Relaxed structures: CrTe

Biaxial strain was applied to CrTe in the (11-20) plane. Positive strain is tensile. The atoms and the rest of the lattice relaxed, so that the only stress is the imposed one.

CrTe (P63/mmc), -2.4% biaxial strain in the (11-20) plane, spin-polarized, relaxed in PBEsol (GPAW):
{"group": "Cmcm", "cell": {"a": 4.086, "b": 6.817, "c": 5.786}, "sites": [["Cr", "4a", 0, 0, 0], ["Te", "4c", 0, 0.3367, 0.25]]}

CrTe (P63/mmc), -1.2% biaxial strain in the (11-20) plane, spin-polarized, relaxed in PBEsol (GPAW):
{"group": "Cmcm", "cell": {"a": 4.053, "b": 6.9, "c": 5.857}, "sites": [["Cr", "4a", 0, 0, 0], ["Te", "4c", 0, 0.3348, 0.25]]}

CrTe (P63/mmc), +1.2% biaxial strain in the (11-20) plane, spin-polarized, relaxed in PBEsol (GPAW):
{"group": "Cmcm", "cell": {"a": 4.0, "b": 7.068, "c": 5.999}, "sites": [["Cr", "4a", 0, 0, 0], ["Te", "4c", 0, 0.3318, 0.75]]}

CrTe (P63/mmc), +2.4% biaxial strain in the (11-20) plane, spin-polarized, relaxed in PBEsol (GPAW):
{"group": "Cmcm", "cell": {"a": 3.97, "b": 7.152, "c": 6.07}, "sites": [["Cr", "4a", 0, 0, 0], ["Te", "4c", 0, 0.3306, 0.75]]}

CrTe (P63/mmc), +2.4% biaxial strain in the (11-20) plane, other dimensions held, spin-polarized, relaxed in PBEsol (GPAW):
{"group": "Cmcm", "cell": {"a": 4.032, "b": 7.152, "c": 6.07}, "sites": [["Cr", "4a", 0, 0, 0], ["Te", "4c", 0, 0.3318, 0.75]]}
